Hexagonal Eu4Au9Cd13 from first principles

The starting structure is that of Sr4Au9In13 (P-6m2), with Sr replaced by Eu, and In replaced by Cd.

VASP relaxed the atoms and the lattice in PBE+U, with PBE PAW potentials (Cd, Eu, Au), a 520 eV cutoff, Gaussian smearing of 0.1 eV, U = 6 eV on Eu f and 3×3×6 k-points along the computed cell's own vectors. The spins are collinear and spin–orbit coupling is left out, so no moment has an orbital part. An atom's moment is the part within a sphere round it, so the atoms' moments needn't add up to the cell's. In a test, a search of spin orders like the one below ended with antiparallel spins for three in four known antiferromagnets, and with parallel ones for seven in eight ferromagnets.

Computing times, on virtual CPUs of a shared server
Method | k-points | Work | Runs | Total CPU time
PBE+U (VASP) | 3×3×6 | 1 cell of 26 atoms, relaxed | 6 | 58 h
A total includes any relaxation, mostly from another method's geometry, and further runs for band edges, spin states, other properties or references, whose cells and meshes can differ.

The PBE+U formation energy is against the pure elements, each relaxed by the same method, and has no fitted corrections. In a test on known compounds, such values lay typically 0.05 eV per atom from measured enthalpies, and over 0.18 in one case of ten. It doesn't show whether the crystal is stable against other compounds.

The crystal is hexagonal (P-6m2). Its 26-atom cell in fractional coordinates:
a, b, c = 12.855, 12.855, 4.438 Å; α, β, γ = 90°, 90°, 120°
Cd 0.6156 0.6258 0
Cd 0.3742 0.9898 0
Cd 0.6156 0.9898 0
Cd 0.0102 0.3844 0
Cd 0.8338 0.4169 0.5
Cd 0.5831 0.1662 0.5
Cd 0.3742 0.3844 0
Cd 0.1988 0.3975 0.5
Cd 0.5831 0.4169 0.5
Cd 0.0102 0.6258 0
Cd 0.1988 0.8012 0.5
Cd 0.6025 0.8012 0.5
Cd 0 0 0
Eu 0.872 0.128 0.5
Eu 0.256 0.128 0.5
Eu 0.872 0.744 0.5
Eu 0.3333 0.6667 0
Au 0.1202 0.8798 0
Au 0.4891 0.2446 0
Au 0.1202 0.2404 0
Au 0.7554 0.5109 0
Au 0.7554 0.2446 0
Au 0.4498 0.8995 0.5
Au 0.7596 0.8798 0
Au 0.4498 0.5502 0.5
Au 0.1005 0.5502 0.5

Spin moments in μB, in the same order of atoms:
PBE+U: 0.00 0.00 0.00 0.00 0.00 0.00 0.00 0.00 0.00 0.00 0.00 0.00 0.00 6.75 6.75 6.75 6.74 0.00 0.00 0.00 0.00 0.00 0.00 0.00 0.00 0.00

Net spin moment of the 26-atom cell: PBE+U gives 28.68 μB
Formation energy: PBE+U gives −0.406 eV/atom
Volume: PBE+U gives 24.43 Å³ per atom

In PBE+U the state given has parallel spins, and no gap or one of under 0.1 eV. Its spins started with sizes of 7 μB on Eu. The crystal was first relaxed from a start with parallel spins, and two other patterns of signs were then tried at that geometry. The first state is the one given. The nearest other had antiparallel spins that don't cancel, with a net moment of 14.37 μB for this cell, and lay 1 meV per atom of Eu above it. So small a difference leaves the true order open. The relaxation kept the symmetry of the atoms and their starting spins. Any distortions of under 0.02 Å were then averaged out.